Relaxed structures: La4NiPdN4

In La4NiPdN4, every Ni atom was replaced by Mn, Co or Zn. Each began in the structure of La4NiPdN4, and the atoms and the lattice relaxed within its symmetry.

La4MnPdN4 (Cmmm), spin-polarized, relaxed in PBEsol (Quantum ESPRESSO):
{"group": "Cmmm", "cell": {"a": 5.266, "b": 12.58, "c": 5.261}, "sites": [["La", "4i", 0, 0.3505, 0], ["La", "4j", 0, 0.15, 0.5], ["Mn", "2c", 0, 0.5, 0.5], ["N", "4i", 0, 0.1653, 0], ["N", "4j", 0, 0.349, 0.5], ["Pd", "2a", 0, 0, 0]]}

La4CoPdN4 (Cmmm), spin-polarized, relaxed in PBEsol (Quantum ESPRESSO):
{"group": "Cmmm", "cell": {"a": 5.262, "b": 12.325, "c": 5.255}, "sites": [["Co", "2c", 0, 0.5, 0.5], ["La", "4i", 0, 0.354, 0], ["La", "4j", 0, 0.1473, 0.5], ["N", "4i", 0, 0.1667, 0], ["N", "4j", 0, 0.3521, 0.5], ["Pd", "2a", 0, 0, 0]]}

La4ZnPdN4 (Cmmm), relaxed in PBEsol (Quantum ESPRESSO):
{"group": "Cmmm", "cell": {"a": 5.263, "b": 12.549, "c": 5.28}, "sites": [["La", "4i", 0, 0.3502, 0], ["La", "4j", 0, 0.1519, 0.5], ["N", "4i", 0, 0.1654, 0], ["N", "4j", 0, 0.3472, 0.5], ["Pd", "2a", 0, 0, 0], ["Zn", "2c", 0, 0.5, 0.5]]}
